Relaxed structures: Cu2SiSe4

In Cu2SiSe4, one Se atom in 20 was replaced by S or Br. All runs used one cell of 35 atoms, in which the atoms and the lattice relaxed.

S substituting for Se in Cu2SiSe4 (I-42m), 1 in 20, relaxed in r2SCAN:
35
Lattice="2.7152 -8.1468 -5.2248 -2.7033 8.1335 -5.1973 8.1468 2.7111 -5.2171" pbc="T T T"
Cu 8.222 0.034 -12.982
Cu 5.447 2.698 -13.029
Se 6.8 -1.358 -11.665
Se 4.059 1.364 -11.649
Se 6.815 4.049 -11.643
Si 0.016 -0.021 -10.403
Si 5.431 -0.004 -10.425
Si 5.447 5.422 -10.419
Se 6.804 -4.068 -9.221
Se 4.062 -1.376 -9.203
Se 9.493 -1.361 -9.238
Se 1.389 1.336 -9.172
Se 6.797 1.369 -9.207
Se 4.072 4.065 -9.185
Se 4.087 9.459 -9.171
Cu 5.433 -2.728 -7.829
Cu 2.674 -0.084 -7.763
Cu 8.154 -0.002 -7.837
Cu 0.004 2.712 -7.824
Cu 5.433 2.704 -7.809
Cu 2.71 5.446 -7.823
S 1.449 -1.455 -6.471
Se 6.78 -1.348 -6.45
Se 4.094 -4.093 -6.433
Se 4.064 1.339 -6.446
Se 1.343 4.089 -6.441
Se 6.784 4.075 -6.422
Se -1.334 6.765 -6.425
Si 2.695 -2.696 -5.271
Si 2.709 2.713 -5.217
Se 4.064 -1.335 -4.023
Se 1.335 1.344 -4.001
Se -1.336 4.085 -3.974
Cu 2.708 0.002 -2.619
Cu 0.009 2.709 -2.597

S substituting for Se in Cu2SiSe4 (I-42m), 1 in 20, relaxed in PBEsol:
35
Lattice="2.6475 -7.9568 -5.2381 -2.6321 7.9403 -5.2029 7.9566 2.6511 -5.2285" pbc="T T T"
Cu 5.326 2.634 -13.055
Cu 8.032 0.036 -13.011
Se 6.686 -1.373 -11.671
Se 3.919 1.382 -11.65
Se 6.708 3.902 -11.639
Si 0.019 -0.023 -10.421
Si 5.307 -0.002 -10.448
Si 5.322 5.292 -10.438
Se 6.69 -3.921 -9.265
Se 9.221 -1.375 -9.281
Se 6.689 1.388 -9.251
Se 3.921 -1.39 -9.248
Se 1.409 1.348 -9.208
Se 3.929 3.921 -9.222
Se 3.952 9.189 -9.211
Cu 7.964 0 -7.851
Cu 5.301 -2.666 -7.845
Cu 2.613 -0.085 -7.777
Cu 0.006 2.641 -7.834
Cu 5.315 2.642 -7.824
Cu 2.647 5.318 -7.835
S 1.374 -1.382 -6.467
Se 4.046 -4.048 -6.421
Se 6.571 -1.269 -6.445
Se 4.018 1.266 -6.436
Se 1.262 4.041 -6.428
Se 6.579 4.035 -6.411
Se -1.247 6.559 -6.411
Si 2.632 -2.635 -5.279
Si 2.646 2.652 -5.225
Se 4.015 -1.251 -4.058
Se 1.256 1.265 -4.032
Se -1.255 4.032 -4.004
Cu 2.646 0.004 -2.623
Cu 0.015 2.645 -2.599

Br substituting for Se in Cu2SiSe4 (I-42m), 1 in 20, relaxed in r2SCAN:
35
Lattice="2.7253 -8.2201 -5.2301 -2.7138 8.2058 -5.2014 8.2374 2.7548 -5.2211" pbc="T T T"
Si 8.243 2.746 -15.635
Cu 8.096 -0.144 -13.198
Cu 5.487 2.738 -13.024
Se 6.846 -1.373 -11.654
Se 4.117 1.363 -11.668
Se 6.877 4.09 -11.656
Si 5.477 -0.007 -10.431
Si 5.524 5.482 -10.439
Se 6.843 -4.094 -9.204
Se 4.107 -1.399 -9.231
Se 9.585 -1.362 -9.209
Se 1.37 1.38 -9.2
Se 6.831 1.361 -9.191
Se 4.162 4.135 -9.178
Se 4.108 9.602 -9.214
Cu 2.892 0.124 -7.951
Cu 5.486 -2.727 -7.819
Cu 8.231 0.03 -7.822
Cu 0.002 2.726 -7.797
Cu 5.511 2.759 -7.805
Cu 2.762 5.483 -7.816
Se 6.86 -1.355 -6.462
Se 1.392 4.099 -6.465
Se 4.138 -4.127 -6.435
Br 1.456 -1.467 -6.442
Se 4.119 1.41 -6.437
Se 6.873 4.139 -6.438
Se -1.357 6.848 -6.429
Si 2.745 2.758 -5.198
Si 2.83 -2.826 -5.125
Se 4.11 -1.34 -3.988
Se 1.371 1.401 -3.972
Se -1.331 4.11 -4.02
Cu 2.716 0.012 -2.603
Cu 0.002 2.753 -2.587

Br substituting for Se in Cu2SiSe4 (I-42m), 1 in 20, relaxed in PBEsol:
35
Lattice="2.6568 -8.0181 -5.2435 -2.6426 8.0014 -5.2089 8.0366 2.6883 -5.2332" pbc="T T T"
Si 8.045 2.68 -15.67
Cu 7.938 -0.123 -13.185
Cu 5.357 2.666 -13.059
Se 6.723 -1.389 -11.66
Se 3.964 1.381 -11.668
Se 6.754 3.945 -11.662
Si 5.342 -0.005 -10.456
Si 5.385 5.348 -10.459
Se 3.957 -1.416 -9.282
Se 9.295 -1.375 -9.256
Se 6.72 -3.942 -9.249
Se 1.392 1.386 -9.235
Se 6.711 1.382 -9.239
Se 4.01 3.982 -9.22
Se 3.975 9.316 -9.246
Cu 2.814 0.09 -7.934
Cu 5.344 -2.655 -7.838
Cu 8.031 0.033 -7.843
Cu 0.003 2.653 -7.821
Cu 5.38 2.691 -7.819
Cu 2.692 5.352 -7.839
Br 1.396 -1.407 -6.464
Se 6.641 -1.267 -6.455
Se 1.304 4.05 -6.457
Se 4.097 -4.086 -6.434
Se 4.071 1.326 -6.42
Se 6.652 4.092 -6.421
Se -1.268 6.628 -6.416
Si 2.675 2.692 -5.212
Si 2.777 -2.774 -5.13
Se -1.247 4.056 -4.054
Se 4.055 -1.249 -4.026
Se 1.283 1.322 -4.007
Cu 2.647 0.014 -2.612
Cu -0.001 2.689 -2.592
